Monoclinic GaNBr from first principles

This crystal was derived from InNF (C2/m) by replacing In by Ga, then replacing F by Br.

How was it computed?
Structure relaxed by rVV10 in our DFT code. Also run on that structure: the hybrid HSE06 (VASP). Relaxed separately: r2SCAN+rVV10 (our DFT code).

Computing times, on virtual CPUs of a shared AMD EPYC server
Method | k-points | One run
rVV10 (our DFT code) | 6×6×3 | 20 s on 1 CPU
r2SCAN+rVV10 (our DFT code) | 6×6×3 | 16 s on 1 CPU
MVS (VASP) | 6×6×3 | not given
r2SCAN0 (VASP) | 4×4×2 | not given
HSE06 (VASP) | 4×4×2 | not given
HSE06+BSE (VASP) | 9×9×4 | not given
One run is the wall time to compute the 6-atom cell from scratch, at fixed geometry with those k-points, plus any analysis of its bands, orbitals and charges, which differs between methods. Semilocal runs correct the energies, forces and stresses of HSE06 (VASP) for a coarse k-mesh, and a single run's time leaves them out. The time of a method with +BSE in its name includes its semilocal bands and screening, but not the run whose gap it borrows.

The formation energy's elemental references include the Br2 molecule. The HSE06 k-mesh is coarse, which can put its gap about 0.05 eV off.

Where are the atoms?
data_GaNBr
_symmetry_space_group_name_H-M 'C2/m'
_symmetry_Int_Tables_number 12
_cell_length_a 6.213
_cell_length_b 6.186
_cell_length_c 9.515
_cell_angle_alpha 90
_cell_angle_beta 97.49
_cell_angle_gamma 90
loop_
_atom_site_label
_atom_site_fract_x
_atom_site_fract_y
_atom_site_fract_z
N1 0 0.4107 0
Br1 0.2761 0 0.6324
Ga1 0.2099 0 0.3275

What does the calculation predict?
Property | Method and value
Band gap (eV) | rVV10 gives 2.41, HSE06 gives 3.30, r2SCAN+rVV10 gives 2.97
Formation energy (eV/atom) | rVV10 gives −0.534, r2SCAN+rVV10 gives −0.412
Volume per atom (Å³) | rVV10 gives 30.21, r2SCAN+rVV10 gives 29.08
Harmonic-mean electron mass (m_e) | rVV10 gives 0.587, HSE06 gives 0.473, r2SCAN+rVV10 gives 0.494
Harmonic-mean hole mass (m_e) | rVV10 gives 0.58, HSE06 gives 0.57, r2SCAN+rVV10 gives 0.66

In rVV10 the gap is direct; the valence edge is mainly Br p and Ga s. Local-orbital LDA in the program SIESTA disagrees on the volume per atom, giving 24.51 Å³. r2SCAN0 typically makes a semiconductor's gap 0.7 eV too wide. The hybrid r2SCAN0 in the program VASP disagrees on the band gap, giving 4.19 eV. Excitons were added by the Bethe-Salpeter equation (HSE06+BSE, in VASP), on r2SCAN bands moved rigidly to the gap of HSE06. In tests, such excitons' binding energies lay 10 to 90% above those of published calculations. The ions are held still. In a polar crystal their screening weakens the real binding, at times severalfold if it is well under 1 eV. The equation's k-mesh and limited bands can put its refractive index 5% off, or 10% near the absorption edge. HSE06's gap is often 1 to 3 eV too narrow in a wide-gap crystal, and about 1 eV in a thin film, which puts the excitons too low by as much, and an index up to 15% too high. In HSE06+BSE, the lowest direct exciton's binding energy is 0.50 eV, the lowest bright exciton's energy is 2.80 eV and the mean refractive index at 589 nm is 2.49. The binding energy counts from the smallest direct gap, and that exciton is bright.

What is known of its stability?
At 0 K, rVV10 finds it unstable, with imaginary vibration at the zone centre (down to 37i cm⁻¹).